Relaxed structures: CeO2

One point defect at a time was put into CeO2: Ce vacancy; Ce interstitial; F interstitial. The perfect cell has 30 atoms. Its lattice was held, and the atoms relaxed.

A neutral Ce vacancy in CeO2 (I41/amd), 30-atom cell, spin-polarized, relaxed in LDA:
{"group": "I-4", "cell": {"a": 9.458, "c": 11.607}, "sites": [["Ce", "2c", 0, 0.5, 0.25], ["Ce", "8g", 0.0979, 0.8037, 0.7571], ["Ce", "8g", 0.1001, 0.2984, 0.5016], ["O", "4e", 0, 0, 0.23], ["O", "4f", 0, 0.5, 0.0551], ["O", "8g", 0.0978, 0.7995, 0.5565], ["O", "8g", 0.0989, 0.3017, 0.6998], ["O", "8g", 0.1002, 0.3015, 0.3041], ["O", "8g", 0.1157, 0.786, 0.9441]]}

A neutral F interstitial in CeO2 (I41/amd), 30-atom cell, relaxed in LDA:
31
Lattice="6.3445 2.1148 -5.8037 2.1148 -6.3445 -5.8037 -2.1148 6.3445 -5.8037" pbc="T T T"
O 6.321 2.097 -15.129
Ce 6.307 -0.013 -14.475
O 4.181 -0.025 -13.85
O 4.283 4.13 -13.849
O 2.069 0.002 -12.238
O 6.337 0.058 -12.226
Ce 4.179 -0.018 -11.602
Ce 4.381 4.185 -11.542
O 4.041 2.075 -10.972
O 4.213 -2.127 -10.936
O 4.248 6.3 -10.923
O 4.427 -4.223 -9.293
O 4.288 -0.009 -9.327
O 4.03 4.227 -9.274
Ce 0.026 2.15 -8.757
Ce 4.305 -2.124 -8.663
Ce 4.224 2.112 -8.694
O 2.138 -2.162 -8.074
O 2.116 1.963 -8.066
O 6.306 1.974 -7.976
O 0.023 2.547 -6.635
O 4.302 -2.104 -6.425
O 4.179 2.171 -6.416
Ce 2.17 -2.099 -5.835
Ce 2.005 2.099 -5.76
Ce 6.293 2.074 -5.779
O 2.127 -4.228 -5.208
O 2.307 -0.009 -5.2
F 0.017 1.21 -4.539
O 2.087 -2.077 -3.586
Ce 2.041 0.029 -2.928
